Relaxed structures: EuVO4

In EuVO4, every O atom was replaced by S or Se. Each began in the structure of EuVO4, and the atoms and the lattice relaxed within its symmetry.

EuVO4 (I41/amd), spin-polarized, relaxed in PBEsol (VASP):
{"group": "I4_1/amd", "origin": 2, "cell": {"a": 7.237, "c": 6.331}, "sites": [["Eu", "4a", 0, 0.25, 0.875], ["O", "16h", 0, 0.0676, 0.2029], ["V", "4b", 0, 0.25, 0.375]]}
